Crystal record: TaW4Mo (P-3m1)

The starting structure is a calculated one from the Alexandria database (agm003739585).

How was it computed?
We optimised the atoms and lattice with plane-wave r2SCAN in our DFT code, keeping the symmetry. For comparison we relaxed it with PBEsol (our DFT code) and the machine-learned potential PET-OMAD-S.

Computing times, on virtual CPUs of a shared AMD EPYC server
Method | k-points | One run
r2SCAN (our DFT code) | 9×9×7 | 47 s on 1 CPU
r2SCAN (VASP) | 9×9×7 | not given
PBEsol (our DFT code) | 9×9×7 | 30 s on 1 CPU
MS0 (VASP) | 9×9×7 | not given
r2SCAN+D3(BJ)-ATM+SOC (our DFT code) | 9×9×7 | 92 s on 1 CPU
HSE06 (our DFT code) | 9×9×7 | 40 s on 8 CPUs
PET-OMAD-S | n/a | under 1 s on 1 CPU
One run is the wall time to compute the 6-atom cell from scratch, at fixed geometry with those k-points, plus any analysis of its bands, orbitals and charges, which differs between methods.

The density of states is a broadened average over interpolated bands, and can be 20% or more from the value at the Fermi level itself.

Where are the atoms?
The crystal is trigonal (P-3m1). Its primitive cell in POSCAR format:
TaW4Mo
1.0
4.5084 0 0
-2.2542 3.9044 0
0 0 5.4943
Mo Ta W
1 1 4
Direct
0 0 0.5
0 0 0
0.3333 0.6667 0.1688
0.6667 0.3333 0.8312
0.3333 0.6667 0.667
0.6667 0.3333 0.333

What does the calculation predict?
Property | r2SCAN | PBEsol | PET-OMAD-S
Formation energy (eV/atom) | −0.078 | −0.080 | −0.059
Volume per atom (Å³) | 16.12 | 15.87 | 15.91
Bulk modulus (GPa) | n/a | 299 | 270
Density of states at E_F (states/eV per atom) | 0.34 | 0.38 | n/a
Shear modulus (GPa) | n/a | 141 | 105
Debye temperature from elasticity (K) | n/a | 374 | 323
Highest phonon at Γ (cm⁻¹) | n/a | 249 | 235

It has no band gap in r2SCAN. It has none in HSE06 either.

What is known of its stability?
At 0 K, PBEsol finds no imaginary vibration at the zone centre.